Relaxed structures: La2Au4Ag3

The outermost plane of Au on both faces of a (001) film of La2Au4Ag3 was replaced by Cu, Zn or Pt. The film has 9 atoms in its cell. They relaxed, at the in-plane lattice that an earlier step gave it.

A (001) film of La2Au4Ag3, about 7 Å thick (on the ordered crystal's own axes), relaxed in PBEsol (our DFT code):
9
Lattice="5.4451 0 0 -2.6954 4.7312 0 0 0 17.9172" pbc="T T F"
Au 2.728 1.579 6.557
Au 0.022 3.152 6.557
La 0 0 6.744
Ag 2.723 0 8.959
Ag -1.348 2.366 8.959
Ag 1.375 2.366 8.959
La 0 0 11.174
Au 2.728 1.579 11.36
Au 0.022 3.152 11.36

A (001) film of La2Au4Ag3, about 7 Å thick (on the ordered crystal's own axes), relaxed in vdW-DF3-opt1 (Quantum ESPRESSO):
9
Lattice="5.4451 0 0 -2.6954 4.7312 0 0 0 17.9172" pbc="T T F"
Au 2.728 1.579 6.51
Au 0.022 3.152 6.51
La 0 0 6.749
Ag 2.723 0 8.959
Ag -1.348 2.366 8.959
Ag 1.375 2.366 8.959
La 0 0 11.169
Au 2.728 1.579 11.407
Au 0.022 3.152 11.407

A (001) film of La2Au4Ag3, about 7 Å thick (on the ordered crystal's own axes), relaxed in r2SCAN (our DFT code):
9
Lattice="5.4451 0 0 -2.6954 4.7312 0 0 0 17.9172" pbc="T T F"
Au 2.728 1.579 6.493
Au 0.022 3.152 6.493
La 0 0 6.669
Ag 2.723 0 8.959
Ag -1.348 2.366 8.959
Ag 1.375 2.366 8.959
La 0 0 11.248
Au 2.728 1.579 11.424
Au 0.022 3.152 11.424

A (001) film of La2Au4Ag3, about 7 Å thick (on the ordered crystal's own axes), with Cu for the outermost Au, relaxed in PBEsol (our DFT code):
9
Lattice="5.4451 0 0 -2.6954 4.7312 0 0 0 17.8037" pbc="T T F"
La 0 0 6.803
Cu 2.72 1.584 6.768
Cu 0.03 3.147 6.768
Ag 2.723 0 8.902
Ag -1.348 2.366 8.902
Ag 1.375 2.366 8.902
La 0 0 11.001
Cu 2.72 1.584 11.036
Cu 0.03 3.147 11.036

A (001) film of La2Au4Ag3, about 7 Å thick (on the ordered crystal's own axes), with Cu for the outermost Au, relaxed in vdW-DF3-opt1 (Quantum ESPRESSO):
9
Lattice="5.4451 0 0 -2.6954 4.7312 0 0 0 17.8037" pbc="T T F"
Cu 2.718 1.585 6.735
Cu 0.032 3.146 6.735
La 0 0 6.794
Ag 2.723 0 8.902
Ag -1.348 2.366 8.902
Ag 1.375 2.366 8.902
La 0 0 11.01
Cu 2.718 1.585 11.069
Cu 0.032 3.146 11.069

A (001) film of La2Au4Ag3, about 7 Å thick (on the ordered crystal's own axes), with Cu for the outermost Au, relaxed in r2SCAN (our DFT code):
9
Lattice="5.4451 0 0 -2.6954 4.7312 0 0 0 17.8037" pbc="T T F"
La 0 0 6.712
Cu 2.717 1.585 6.741
Cu 0.032 3.146 6.741
Ag 2.723 0 8.902
Ag -1.348 2.366 8.902
Ag 1.375 2.366 8.902
La 0 0 11.092
Cu 2.717 1.585 11.063
Cu 0.032 3.146 11.063

A (001) film of La2Au4Ag3, about 7 Å thick (on the ordered crystal's own axes), with Zn for the outermost Au, relaxed in PBEsol (our DFT code):
9
Lattice="5.4451 0 0 -2.6954 4.7312 0 0 0 17.8037" pbc="T T F"
Zn 2.725 1.581 6.666
Zn 0.025 3.15 6.666
La 0 0 6.87
Ag 2.723 0 8.902
Ag -1.348 2.366 8.902
Ag 1.375 2.366 8.902
La 0 0 10.934
Zn 2.725 1.581 11.138
Zn 0.025 3.15 11.138

A (001) film of La2Au4Ag3, about 7 Å thick (on the ordered crystal's own axes), with Zn for the outermost Au, relaxed in vdW-DF3-opt1 (Quantum ESPRESSO):
9
Lattice="5.4451 0 0 -2.6954 4.7312 0 0 0 17.8037" pbc="T T F"
Zn 2.725 1.581 6.617
Zn 0.025 3.15 6.617
La 0 0 6.873
Ag 2.723 0 8.902
Ag -1.348 2.366 8.902
Ag 1.375 2.366 8.902
La 0 0 10.931
Zn 2.725 1.581 11.187
Zn 0.025 3.15 11.187

A (001) film of La2Au4Ag3, about 7 Å thick (on the ordered crystal's own axes), with Zn for the outermost Au, relaxed in r2SCAN (our DFT code):
9
Lattice="5.4451 0 0 -2.6954 4.7312 0 0 0 17.8037" pbc="T T F"
Zn 2.723 1.582 6.64
Zn 0.027 3.149 6.64
La 0 0 6.696
Ag 2.723 0 8.902
Ag -1.348 2.366 8.902
Ag 1.375 2.366 8.902
La 0 0 11.108
Zn 2.723 1.582 11.163
Zn 0.027 3.149 11.163

A (001) film of La2Au4Ag3, about 7 Å thick (on the ordered crystal's own axes), with Pt for the outermost Au, relaxed in PBEsol (our DFT code):
9
Lattice="5.4451 0 0 -2.6954 4.7312 0 0 0 17.8037" pbc="T T F"
La 0 0 6.501
Pt 2.734 1.576 6.641
Pt 0.015 3.156 6.641
Ag 2.723 0 8.902
Ag -1.348 2.366 8.902
Ag 1.375 2.366 8.902
Pt 2.734 1.576 11.163
Pt 0.015 3.156 11.163
La 0 0 11.303

A (001) film of La2Au4Ag3, about 7 Å thick (on the ordered crystal's own axes), with Pt for the outermost Au, relaxed in vdW-DF3-opt1 (Quantum ESPRESSO):
9
Lattice="5.4451 0 0 -2.6954 4.7312 0 0 0 17.8037" pbc="T T F"
La 0 0 6.494
Pt 2.735 1.575 6.617
Pt 0.015 3.156 6.617
Ag 2.723 0 8.902
Ag -1.348 2.366 8.902
Ag 1.375 2.366 8.902
Pt 2.735 1.575 11.187
Pt 0.015 3.156 11.187
La 0 0 11.31

A (001) film of La2Au4Ag3, about 7 Å thick (on the ordered crystal's own axes), with Pt for the outermost Au, relaxed in r2SCAN (our DFT code):
9
Lattice="5.4451 0 0 -2.6954 4.7312 0 0 0 17.8037" pbc="T T F"
La 0 0 6.36
Pt 2.73 1.578 6.605
Pt 0.02 3.153 6.605
Ag 2.723 0 8.902
Ag -1.348 2.366 8.902
Ag 1.375 2.366 8.902
Pt 2.73 1.578 11.199
Pt 0.02 3.153 11.199
La 0 0 11.444
